Relaxed structures: Ag3CuIn3

Films of Ag3CuIn3 were cut with (0001), (10-10) or (10-11) faces. Each has the bulk's composition, and bare surfaces. Indices refer to the conventional cell of the ordered crystal (P63/mmc). The in-plane lattice was held at the bulk's, and all atoms relaxed.

Ag3CuIn3 (P63/mmc), relaxed in PBEsol:
{"group": "P6_3/mmc", "cell": {"a": 8.326, "c": 4.466}, "sites": [["Ag", "6h", 0.1101, 0.555, 0.75], ["Cu", "2c", "1/3", "2/3", 0.25], ["In", "6h", 0.1484, 0.2969, 0.25]]}

Ag3CuIn3 (P63/mmc), relaxed in r2SCAN+D3(BJ)-ATM:
{"group": "P6_3/mmc", "cell": {"a": 8.358, "c": 4.49}, "sites": [["Ag", "6h", 0.1099, 0.5549, 0.75], ["Cu", "2c", "1/3", "2/3", 0.25], ["In", "6h", 0.1478, 0.2957, 0.25]]}

The (0001) surface of Ag3CuIn3 (P63/mmc), 11.2 Å film, relaxed in r2SCAN:
35
Lattice="8.4136 0 0 -4.2068 7.2864 0 0 0 21.9329" pbc="T T F"
In 1.869 1.079 6.326
In 6.545 1.079 6.326
In 4.207 5.128 6.326
Ag -1.438 4.027 6.513
Ag 1.438 4.027 6.513
Ag 0 6.518 6.513
Cu 4.207 2.429 6.621
In 0 2.143 8.669
Cu 0 4.858 8.701
In -2.351 6.215 8.669
In 2.351 6.215 8.669
Ag 4.207 0.807 8.789
Ag 2.803 3.239 8.789
Ag 5.611 3.239 8.789
In 1.86 1.074 10.966
In 6.554 1.074 10.966
Cu 4.207 2.429 10.966
Ag -1.385 4.058 10.966
Ag 1.385 4.058 10.966
In 4.207 5.139 10.966
Ag 0 6.457 10.966
Ag 4.207 0.807 13.144
Ag 2.803 3.239 13.144
Ag 5.611 3.239 13.144
Cu 0 4.858 13.232
In 0 2.143 13.263
In -2.351 6.215 13.263
In 2.351 6.215 13.263
Cu 4.207 2.429 15.312
Ag -1.438 4.027 15.42
Ag 1.438 4.027 15.42
Ag 0 6.518 15.42
In 1.869 1.079 15.606
In 6.545 1.079 15.606
In 4.207 5.128 15.606

The (0001) surface of Ag3CuIn3 (P63/mmc), 11.2 Å film, relaxed in PBEsol:
35
Lattice="8.3261 0 0 -4.1631 7.2107 0 0 0 21.9329" pbc="T T F"
In 1.843 1.064 6.344
In 6.483 1.064 6.344
In 4.163 5.083 6.344
Ag -1.426 3.984 6.541
Ag 1.426 3.984 6.541
Ag 0 6.453 6.541
Cu 4.163 2.404 6.655
In 0 2.118 8.682
Cu 0 4.807 8.722
In -2.329 6.152 8.682
In 2.329 6.152 8.682
Ag 4.163 0.795 8.8
Ag 2.77 3.208 8.8
Ag 5.556 3.208 8.8
In 1.841 1.063 10.966
In 6.486 1.063 10.966
Cu 4.163 2.404 10.966
Ag -1.374 4.014 10.966
Ag 1.374 4.014 10.966
In 4.163 5.085 10.966
Ag 0 6.393 10.966
Ag 4.163 0.795 13.133
Ag 2.77 3.208 13.133
Ag 5.556 3.208 13.133
Cu 0 4.807 13.211
In 0 2.118 13.251
In -2.329 6.152 13.251
In 2.329 6.152 13.251
Cu 4.163 2.404 15.278
Ag -1.426 3.984 15.392
Ag 1.426 3.984 15.392
Ag 0 6.453 15.392
In 1.843 1.064 15.589
In 6.483 1.064 15.589
In 4.163 5.083 15.589

The (0001) surface of Ag3CuIn3 (P63/mmc), 11.2 Å film, relaxed in r2SCAN+D3(BJ)-ATM:
35
Lattice="8.3579 0 0 -4.179 7.2382 0 0 0 21.9329" pbc="T T F"
In 1.814 1.048 6.276
In 6.544 1.048 6.276
In 4.179 5.143 6.276
Ag -1.437 3.996 6.506
Ag 1.437 3.996 6.506
Ag 0 6.485 6.506
Cu 4.179 2.413 6.62
In 0 2.113 8.672
Cu 0 4.825 8.701
In -2.349 6.182 8.672
In 2.349 6.182 8.672
Ag 4.179 0.797 8.783
Ag 2.78 3.22 8.783
Ag 5.578 3.22 8.783
In 1.844 1.064 10.966
In 6.514 1.064 10.966
Cu 4.179 2.413 10.966
Ag -1.381 4.028 10.966
Ag 1.381 4.028 10.966
In 4.179 5.109 10.966
Ag 0 6.42 10.966
Ag 4.179 0.797 13.15
Ag 2.78 3.22 13.15
Ag 5.578 3.22 13.15
Cu 0 4.825 13.232
In 0 2.113 13.26
In -2.349 6.182 13.26
In 2.349 6.182 13.26
Cu 4.179 2.413 15.313
Ag -1.437 3.996 15.427
Ag 1.437 3.996 15.427
Ag 0 6.485 15.427
In 1.814 1.048 15.657
In 6.544 1.048 15.657
In 4.179 5.143 15.657

The (10-10) surface of Ag3CuIn3 (P63/mmc), 14.4 Å film, relaxed in r2SCAN:
28
Lattice="8.4136 0 0 0 4.5036 0 0 0 25.8315" pbc="T T F"
Ag 4.207 1.126 6.502
In 1.974 3.378 6.639
In 6.439 3.378 6.639
In 0 1.126 7.512
Cu 4.207 3.378 8.11
Ag 2.773 1.126 8.874
Ag 5.64 1.126 8.874
Ag 1.391 3.378 9.606
Ag 7.022 3.378 9.606
Cu 0 1.126 10.244
In 4.207 3.378 10.791
In 2.215 1.126 11.793
In 6.198 1.126 11.793
Ag 0 3.378 12.052
Ag 0 1.126 13.779
In 2.215 3.378 14.038
In 6.198 3.378 14.038
In 4.207 1.126 15.041
Cu 0 3.378 15.587
Ag 1.391 1.126 16.226
Ag 7.022 1.126 16.226
Ag 2.773 3.378 16.957
Ag 5.64 3.378 16.957
Cu 4.207 1.126 17.722
In 0 3.378 18.32
In 1.974 1.126 19.192
In 6.439 1.126 19.192
Ag 4.207 3.378 19.329

The (10-10) surface of Ag3CuIn3 (P63/mmc), 14.4 Å film, relaxed in PBEsol:
28
Lattice="8.3261 0 0 0 4.4658 0 0 0 25.8315" pbc="T T F"
Ag 4.163 1.116 6.577
In 1.984 3.349 6.691
In 6.342 3.349 6.691
In 0 1.116 7.573
Cu 4.163 3.349 8.208
Ag 2.748 1.116 8.934
Ag 5.578 1.116 8.934
Ag 1.38 3.349 9.634
Ag 6.946 3.349 9.634
Cu 0 1.116 10.272
In 4.163 3.349 10.868
In 2.189 1.116 11.81
In 6.137 1.116 11.81
Ag 0 3.349 12.061
Ag 0 1.116 13.77
In 2.189 3.349 14.022
In 6.137 3.349 14.022
In 4.163 1.116 14.964
Cu 0 3.349 15.559
Ag 1.38 1.116 16.197
Ag 6.946 1.116 16.197
Ag 2.748 3.349 16.897
Ag 5.578 3.349 16.897
Cu 4.163 1.116 17.624
In 0 3.349 18.259
In 1.984 1.116 19.141
In 6.342 1.116 19.141
Ag 4.163 3.349 19.254

The (10-10) surface of Ag3CuIn3 (P63/mmc), 14.4 Å film, relaxed in r2SCAN+D3(BJ)-ATM:
28
Lattice="8.3579 0 0 0 4.4901 0 0 0 25.8315" pbc="T T F"
Ag 4.179 1.123 6.532
In 1.953 3.368 6.671
In 6.405 3.368 6.671
In 0 1.123 7.565
Cu 4.179 3.368 8.145
Ag 2.754 1.123 8.903
Ag 5.604 1.123 8.903
Ag 1.387 3.368 9.635
Ag 6.971 3.368 9.635
Cu 0 1.123 10.29
In 4.179 3.368 10.817
In 2.225 1.123 11.811
In 6.133 1.123 11.811
Ag 0 3.368 12.069
Ag 0 1.123 13.762
In 2.225 3.368 14.02
In 6.133 3.368 14.02
In 4.179 1.123 15.015
Cu 0 3.368 15.542
Ag 1.387 1.123 16.196
Ag 6.971 1.123 16.196
Ag 2.754 3.368 16.929
Ag 5.604 3.368 16.929
Cu 4.179 1.123 17.687
In 0 3.368 18.266
In 1.953 1.123 19.16
In 6.405 1.123 19.16
Ag 4.179 3.368 19.3

The (10-11) surface of Ag3CuIn3 (P63/mmc), 7.6 Å film, relaxed in r2SCAN:
28
Lattice="8.4136 0 0 -4.2068 8.5659 0 0 0 20.2379" pbc="T T F"
Ag 0 6.942 6.72
In 0 2.284 7.206
Ag 2.784 3.496 7.245
Ag 5.629 3.496 7.245
In 2.582 0.649 7.363
In 5.831 0.649 7.363
Cu 0 4.727 8.175
In -2.422 5.994 8.419
In 2.422 5.994 8.419
Cu 4.207 2.145 9.065
In 4.207 8.333 9.255
Ag 0 7.334 9.399
Ag 1.657 3.162 9.763
Ag 6.757 3.162 9.763
Ag 2.55 0.652 10.475
Ag 5.863 0.652 10.475
Ag 0 5.045 10.839
In 4.207 4.047 10.983
Cu 0 1.669 11.173
In -2.422 6.386 11.819
In 2.422 6.386 11.819
Cu 0 7.653 12.063
In 1.625 3.165 12.874
In 6.789 3.165 12.874
Ag 1.423 0.318 12.993
Ag 6.991 0.318 12.993
In 4.207 1.53 13.032
Ag 0 5.438 13.517

The (10-11) surface of Ag3CuIn3 (P63/mmc), 7.6 Å film, relaxed in PBEsol:
28
Lattice="8.3261 0 0 -4.1631 8.4816 0 0 0 20.2379" pbc="T T F"
Ag 0 6.83 6.734
In 0 2.239 7.239
Ag 2.755 3.406 7.239
Ag 5.571 3.406 7.239
In 2.543 0.589 7.413
In 5.783 0.589 7.413
Cu 0 4.666 8.196
In -2.414 5.88 8.444
In 2.414 5.88 8.444
Cu 4.163 2.107 9.069
In 4.163 8.226 9.314
Ag 0 7.258 9.387
Ag 1.637 3.131 9.749
Ag 6.689 3.131 9.749
Ag 2.526 0.646 10.489
Ag 5.8 0.646 10.489
In 4.163 4.032 10.924
Ag 0 5 10.851
Cu 0 1.67 11.169
In -2.414 6.378 11.794
In 2.414 6.378 11.794
Cu 0 7.592 12.042
In 1.62 3.187 12.825
In 6.706 3.187 12.825
Ag 1.408 0.371 12.999
Ag 6.918 0.371 12.999
In 4.163 1.538 12.999
Ag 0 5.428 13.504

The (10-11) surface of Ag3CuIn3 (P63/mmc), 7.6 Å film, relaxed in r2SCAN+D3(BJ)-ATM:
28
Lattice="8.3579 0 0 -4.179 8.5178 0 0 0 20.2379" pbc="T T F"
Ag 0 6.883 6.71
In 0 2.266 7.214
Ag 2.759 3.472 7.238
Ag 5.599 3.472 7.238
In 2.563 0.63 7.365
In 5.795 0.63 7.365
Cu 0 4.7 8.186
In -2.427 5.954 8.429
In 2.427 5.954 8.429
Cu 4.179 2.126 9.061
In 4.179 8.296 9.264
Ag 0 7.289 9.385
Ag 1.649 3.149 9.761
Ag 6.709 3.149 9.761
Ag 2.53 0.643 10.477
Ag 5.828 0.643 10.477
Ag 0 5.021 10.853
In 4.179 4.015 10.974
Cu 0 1.667 11.177
In -2.427 6.356 11.808
In 2.427 6.356 11.808
Cu 0 7.61 12.052
In 1.616 3.162 12.873
In 6.742 3.162 12.873
Ag 1.42 0.321 13
Ag 6.938 0.321 13
In 4.179 1.527 13.024
Ag 0 5.427 13.528
